Crystal record: Au3Pd3In2Sn (P3m1)

This crystal was derived from Au3Ag3In2Sn (P3m1; itself made from AuIn2 by substitution) by replacing Ag by Pd.

Method
Structure relaxed by PBE in the program GPAW. Relaxed separately: the machine-learned potential SevenNet-0.

Computing times, on virtual CPUs of a shared server
Method | k-points | One run
PBE (GPAW) | 8×8×3 | 1.9 min on 4 CPUs
SevenNet-0 | n/a | under 1 s on 1 CPU
One run is the wall time to compute the 9-atom cell from scratch, at fixed geometry with those k-points, plus any analysis of its bands, orbitals and charges, which differs between methods.

An atom moved by 1.8 Å as the cell relaxed, so its bonds may not be those that it was built with. A machine-learned potential finds that this structure, once disturbed, distorts and gains at least 43 meV per atom. The density of states is a broadened average over interpolated bands, and can be 20% or more from the value at the Fermi level itself.

Structure
The crystal is trigonal (P3m1). Its primitive cell in POSCAR format:
Au3Pd3In2Sn
1.0
4.5808 0 0
-2.2904 3.9671 0
0 0 9.6388
Pd In Sn Au
3 2 1 3
Direct
0.6667 0.3333 0.4035
0.3333 0.6667 0.892
0 0 0.3463
0.6667 0.3333 0.112
0.3333 0.6667 0.5155
0 0 0.771
0 0 0.0494
0.6667 0.3333 0.6904
0.3333 0.6667 0.2197

Properties
Property | PBE | SevenNet-0
Formation energy (eV/atom) | −0.209 | −0.225
Volume per atom (Å³) | 19.46 | 19.79
Density of states at E_F (states/eV per atom) | 0.31 | n/a

It has no band gap in PBE. Local-orbital vdW-DF-cx in the program SIESTA has no result, as it relaxes the crystal to another structure.

Stability
At 0 K, SevenNet-0 finds a vibration that is very soft or unstable.